Relaxed structures: Ni3AgCuGa3

Biaxial strain was applied to Ni3AgCuGa3 in the (100) plane. Positive strain is tensile. Indices refer to the conventional cell of the ordered crystal (Pmm2). The atoms and the rest of the lattice relaxed, so that the only stress is the imposed one.

Ni3AgCuGa3 (Pmm2), -1.5% biaxial strain in the (100) plane, relaxed in r2SCAN (VASP):
{"group": "Pmm2", "cell": {"a": 2.785, "b": 7.252, "c": 5.087}, "sites": [["Ag", "1a", 0, 0, 0.5061], ["Cu", "1a", 0, 0, 0.0168], ["Ga", "1b", 0, 0.5, 0.447], ["Ga", "2h", 0.5, 0.2605, 0.7774], ["Ni", "1b", 0, 0.5, 0.9687], ["Ni", "2h", 0.5, 0.2623, 0.2532]]}

Ni3AgCuGa3 (Pmm2), -1.5% biaxial strain in the (100) plane, relaxed in PBEsol (VASP):
{"group": "Pmm2", "cell": {"a": 2.773, "b": 7.222, "c": 5.069}, "sites": [["Ag", "1a", 0, 0, 0.5068], ["Cu", "1a", 0, 0, 0.018], ["Ga", "1b", 0, 0.5, 0.4465], ["Ga", "2h", 0.5, 0.2587, 0.777], ["Ni", "1b", 0, 0.5, 0.9679], ["Ni", "2h", 0.5, 0.261, 0.2534]]}

Ni3AgCuGa3 (Pmm2), -0.75% biaxial strain in the (100) plane, relaxed in r2SCAN (VASP):
{"group": "Pmm2", "cell": {"a": 2.758, "b": 7.307, "c": 5.125}, "sites": [["Ag", "1a", 0, 0, 0.5065], ["Cu", "1a", 0, 0, 0.0177], ["Ga", "1b", 0, 0.5, 0.445], ["Ga", "2h", 0.5, 0.2601, 0.7785], ["Ni", "1b", 0, 0.5, 0.9682], ["Ni", "2h", 0.5, 0.262, 0.2528]]}

Ni3AgCuGa3 (Pmm2), -0.75% biaxial strain in the (100) plane, relaxed in PBEsol (VASP):
{"group": "Pmm2", "cell": {"a": 2.746, "b": 7.277, "c": 5.107}, "sites": [["Ag", "1a", 0, 0, 0.5073], ["Cu", "1a", 0, 0, 0.0189], ["Ga", "1b", 0, 0.5, 0.4442], ["Ga", "2h", 0.5, 0.2585, 0.7781], ["Ni", "1b", 0, 0.5, 0.9675], ["Ni", "2h", 0.5, 0.2606, 0.2529]]}

Ni3AgCuGa3 (Pmm2), +0.75% biaxial strain in the (100) plane, relaxed in r2SCAN (VASP):
{"group": "Pmm2", "cell": {"a": 2.713, "b": 7.418, "c": 5.203}, "sites": [["Ag", "1a", 0, 0, 0.5079], ["Cu", "1a", 0, 0, 0.0201], ["Ga", "1b", 0, 0.5, 0.4393], ["Ga", "2h", 0.5, 0.2598, 0.7811], ["Ni", "1b", 0, 0.5, 0.9668], ["Ni", "2h", 0.5, 0.2611, 0.2518]]}

Ni3AgCuGa3 (Pmm2), +0.75% biaxial strain in the (100) plane, relaxed in PBEsol (VASP):
{"group": "Pmm2", "cell": {"a": 2.701, "b": 7.386, "c": 5.185}, "sites": [["Ag", "1a", 0, 0, 0.5086], ["Cu", "1a", 0, 0, 0.0213], ["Ga", "1b", 0, 0.5, 0.4389], ["Ga", "2h", 0.5, 0.2579, 0.7806], ["Ni", "1b", 0, 0.5, 0.9659], ["Ni", "2h", 0.5, 0.2597, 0.2521]]}

Ni3AgCuGa3 (Pmm2), +1.5% biaxial strain in the (100) plane, relaxed in r2SCAN (VASP):
{"group": "Pmm2", "cell": {"a": 2.694, "b": 7.473, "c": 5.241}, "sites": [["Ag", "1a", 0, 0, 0.5088], ["Cu", "1a", 0, 0, 0.0216], ["Ga", "1b", 0, 0.5, 0.4358], ["Ga", "2h", 0.5, 0.2597, 0.7825], ["Ni", "1b", 0, 0.5, 0.9659], ["Ni", "2h", 0.5, 0.2606, 0.2514]]}

Ni3AgCuGa3 (Pmm2), +1.5% biaxial strain in the (100) plane, relaxed in PBEsol (VASP):
{"group": "Pmm2", "cell": {"a": 2.683, "b": 7.441, "c": 5.223}, "sites": [["Ag", "1a", 0, 0, 0.5092], ["Cu", "1a", 0, 0, 0.0227], ["Ga", "1b", 0, 0.5, 0.436], ["Ga", "2h", 0.5, 0.2577, 0.782], ["Ni", "1b", 0, 0.5, 0.965], ["Ni", "2h", 0.5, 0.2594, 0.2516]]}

Ni3AgCuGa3 (Pmm2), +1.5% biaxial strain in the (100) plane, other dimensions held, relaxed in r2SCAN (VASP):
{"group": "Pmm2", "cell": {"a": 2.734, "b": 7.473, "c": 5.241}, "sites": [["Ag", "1a", 0, 0, 0.5086], ["Cu", "1a", 0, 0, 0.0214], ["Ga", "1b", 0, 0.5, 0.4356], ["Ga", "2h", 0.5, 0.2603, 0.7823], ["Ni", "1b", 0, 0.5, 0.9658], ["Ni", "2h", 0.5, 0.261, 0.252]]}

Ni3AgCuGa3 (Pmm2), +1.5% biaxial strain in the (100) plane, other dimensions held, relaxed in PBEsol (VASP):
{"group": "Pmm2", "cell": {"a": 2.722, "b": 7.441, "c": 5.223}, "sites": [["Ag", "1a", 0, 0, 0.5093], ["Cu", "1a", 0, 0, 0.0227], ["Ga", "1b", 0, 0.5, 0.4354], ["Ga", "2h", 0.5, 0.2582, 0.7818], ["Ni", "1b", 0, 0.5, 0.9647], ["Ni", "2h", 0.5, 0.2596, 0.2521]]}
